Relaxed structures: Sb

In pure Sb, every Sb atom was replaced by In or Sn. Each began in the structure of Sb, and the atoms and the lattice relaxed within its symmetry.

In (R-3m), relaxed in PBEsol (GPAW):
{"group": "R-3m", "cell": {"a": 3.348, "c": 7.817}, "sites": [["In", "3b", 0, 0, 0.5]]}
